Relaxed structures: Pd2NiSn4

Films of Pd2NiSn4 were cut with (11-20) or (10-11) faces. Each has the bulk's composition, and bare surfaces. Indices refer to the conventional cell of the ordered crystal (R-3m). The in-plane lattice was held at the bulk's, and all atoms relaxed.

The (11-20) surface of Pd2NiSn4 (R-3m), 10.5 Å film, relaxed in r2SCAN:
35
Lattice="9.5371 0.0072 0 -1.8638 7.0499 0 0 0 21.382" pbc="T T F"
Sn 3.313 2.068 6.221
Sn 4.36 4.989 6.221
Pd 6.071 2.972 6.545
Pd 1.603 4.085 6.545
Sn 8.093 1.035 6.705
Sn -0.42 6.022 6.705
Ni -0.932 3.525 6.812
Sn 5.259 1.46 8.491
Sn 2.415 5.597 8.491
Ni 0 0 8.648
Pd 2.56 0.636 8.559
Sn 0.591 2.62 8.64
Sn 7.082 4.437 8.64
Pd 5.114 6.421 8.559
Sn 8.1 0.907 10.691
Sn 3.273 2.106 10.691
Pd 6.053 2.848 10.691
Ni -0.932 3.525 10.691
Pd 1.62 4.209 10.691
Sn 4.4 4.951 10.691
Sn -0.427 6.151 10.691
Ni 0 0 12.734
Sn 0.591 2.62 12.742
Sn 7.082 4.437 12.742
Pd 2.56 0.636 12.823
Pd 5.114 6.421 12.823
Sn 5.259 1.46 12.891
Sn 2.415 5.597 12.891
Ni -0.932 3.525 14.57
Sn 8.093 1.035 14.677
Sn -0.42 6.022 14.677
Pd 6.071 2.972 14.837
Pd 1.603 4.085 14.837
Sn 3.313 2.068 15.161
Sn 4.36 4.989 15.161

The (11-20) surface of Pd2NiSn4 (R-3m), 10.5 Å film, relaxed in PBEsol:
35
Lattice="9.4668 0 0 -1.8554 7.0179 0 0 0 21.382" pbc="T T F"
Sn 3.285 2.051 6.252
Sn 4.327 4.967 6.252
Pd 6.023 2.946 6.547
Pd 1.589 4.072 6.547
Sn 8.027 1.021 6.713
Sn -0.416 5.997 6.713
Ni -0.928 3.509 6.815
Sn 5.233 1.45 8.508
Sn 2.379 5.568 8.508
Pd 2.537 0.637 8.562
Sn 0.59 2.615 8.646
Sn 7.022 4.403 8.646
Pd 5.075 6.381 8.562
Ni 0 0 8.658
Sn 8.028 0.889 10.691
Sn 3.24 2.088 10.691
Pd 6.009 2.829 10.691
Ni -0.928 3.509 10.691
Pd 1.603 4.189 10.691
Sn 4.371 4.93 10.691
Sn -0.417 6.129 10.691
Ni 0 0 12.724
Sn 0.59 2.615 12.736
Sn 7.022 4.403 12.736
Pd 2.537 0.637 12.82
Pd 5.075 6.381 12.82
Sn 5.233 1.45 12.874
Sn 2.379 5.568 12.874
Ni -0.928 3.509 14.567
Sn 8.027 1.021 14.669
Sn -0.416 5.997 14.669
Pd 6.023 2.946 14.835
Pd 1.589 4.072 14.835
Sn 3.285 2.051 15.13
Sn 4.327 4.967 15.13

The (10-11) surface of Pd2NiSn4 (R-3m), 14.4 Å film, relaxed in r2SCAN:
28
Lattice="4.2101 0 0 -2.1051 9.3018 0 0 0 26.4886" pbc="T T F"
Sn 2.105 5.974 6.834
Sn 0 1.49 6.892
Pd 2.105 3.098 7.595
Ni 2.105 0.521 8.081
Pd 0 7.211 8.145
Sn 0 4.448 8.419
Sn 2.105 8.709 9.188
Sn 2.105 1.978 10.166
Sn 0 6.43 10.682
Pd 0 3.582 11.042
Ni 0 0.969 11.468
Pd 2.105 7.694 11.769
Sn 2.105 4.789 12.164
Sn 0 9.274 12.818
Sn 0 2.424 13.671
Sn 2.105 6.909 14.325
Pd 2.105 4.004 14.72
Ni 2.105 1.427 15.021
Pd 0 8.116 15.447
Sn 0 5.268 15.806
Sn 0 0.419 16.323
Sn 2.105 2.989 17.3
Sn 0 7.25 18.069
Pd 0 4.487 18.344
Ni 0 1.875 18.407
Pd 2.105 8.6 18.893
Sn 2.105 0.906 19.597
Sn 2.105 5.724 19.655

The (10-11) surface of Pd2NiSn4 (R-3m), 14.4 Å film, relaxed in PBEsol:
28
Lattice="4.191 0 0 -2.0955 9.2319 0 0 0 26.4886" pbc="T T F"
Sn 0 1.467 6.924
Sn 2.095 5.913 6.871
Pd 2.095 3.067 7.581
Ni 2.095 0.495 8.084
Pd 0 7.141 8.148
Sn 0 4.385 8.465
Sn 2.095 8.624 9.211
Sn 2.095 1.965 10.161
Sn 0 6.39 10.69
Pd 0 3.546 11.058
Ni 0 0.957 11.467
Pd 2.095 7.635 11.779
Sn 2.095 4.748 12.168
Sn 0 9.201 12.82
Sn 0 2.41 13.668
Sn 2.095 6.862 14.321
Pd 2.095 3.976 14.71
Ni 2.095 1.421 15.021
Pd 0 8.065 15.43
Sn 0 5.22 15.799
Sn 0 0.413 16.327
Sn 2.095 2.986 17.277
Sn 0 7.225 18.024
Pd 0 4.469 18.341
Ni 0 1.883 18.404
Pd 2.095 8.543 18.907
Sn 2.095 0.911 19.565
Sn 2.095 5.697 19.617
